Relaxed structures: Bi2Te2S

In a sheet of Bi2Te2S, every S atom was replaced by O or Se. Each began in the structure of Bi2Te2S, and the atoms and the in-plane lattice relaxed within its symmetry.

A sheet of Bi2Te2O, unstable to distortion according to a learned potential, relaxed in PBE (VASP):
5
Lattice="4.0973 0 0 -2.0487 3.5484 0 0 0 20.0133" pbc="T T F"
O 0 2.366 6.837
Bi 2.049 1.183 7.38
Te 0 0 9.587
Bi 0 2.366 11.806
Te 2.049 1.183 13.692

A sheet of Bi2Te2Se, held on the lattice of Bi2Te2S, relaxed in PBE (VASP):
5
Lattice="4.3045 0 0 -2.1523 3.7278 0 0 0 20.2881" pbc="T T F"
Se 0 2.485 6.33
Bi 2.152 1.243 7.818
Te 0 0 9.941
Bi 0 2.485 12.06
Te 2.152 1.243 13.847
